Relaxed structures: Ga3AsSb2

A uniaxial stress strained Ga3AsSb2 along [1-100]. Positive strain is tensile. Indices refer to the conventional cell of the ordered crystal (P3m1). On the cubic axes of the simpler crystal in which As and Sb aren't told apart, [1-100] is of the type <211>. The atoms and the rest of the lattice relaxed, so that the only stress is the imposed one.

Ga3AsSb2 (P3m1), +1.2% uniaxial strain along [1-100], relaxed in PBEsol (VASP):
{"group": "Cm", "cell": {"a": 7.401, "b": 4.206, "c": 10.316, "beta": 90.26}, "sites": [["As", "2a", 0.3327, 0, 0.0831], ["Ga", "2a", 0.0001, 0, 0.013], ["Ga", "2a", 0.1676, 0.5, 0.6663], ["Ga", "2a", 0.3341, 0, 0.321], ["Sb", "2a", 0.1659, 0.5, 0.4108], ["Sb", "2a", 0.4995, 0.5, 0.7558]]}

Ga3AsSb2 (P3m1), +2.4% uniaxial strain along [1-100], relaxed in PBEsol (VASP):
{"group": "Cm", "cell": {"a": 7.489, "b": 4.191, "c": 10.294, "beta": 90.51}, "sites": [["As", "2a", 0.3321, 0, 0.0828], ["Ga", "2a", 0.0002, 0, 0.0133], ["Ga", "2a", 0.1685, 0.5, 0.6666], ["Ga", "2a", 0.3348, 0, 0.3213], ["Sb", "2a", 0.1653, 0.5, 0.4104], ["Sb", "2a", 0.4991, 0.5, 0.7555]]}

Ga3AsSb2 (P3m1), +3.6% uniaxial strain along [1-100], relaxed in PBEsol (VASP):
{"group": "Cm", "cell": {"a": 7.577, "b": 4.179, "c": 10.272, "beta": 90.73}, "sites": [["As", "2a", 0.3313, 0, 0.0826], ["Ga", "2a", 0.1696, 0.5, 0.667], ["Ga", "2a", 0.3354, 0, 0.3217], ["Ga", "2a", 0.4997, 0.5, 0.0135], ["Sb", "2a", 0.1648, 0.5, 0.4101], ["Sb", "2a", 0.4992, 0.5, 0.7551]]}

Ga3AsSb2 (P3m1), +3.6% uniaxial strain along [1-100], other dimensions held, relaxed in PBEsol (VASP):
{"group": "Cm", "cell": {"a": 7.577, "b": 4.223, "c": 10.337, "beta": 90.0}, "sites": [["As", "2a", 0.332, 0, 0.917], ["Ga", "2a", 0.0001, 0, 0.9867], ["Ga", "2a", 0.1692, 0.5, 0.3331], ["Ga", "2a", 0.3351, 0, 0.6783], ["Sb", "2a", 0.1647, 0.5, 0.5898], ["Sb", "2a", 0.4989, 0.5, 0.245]]}
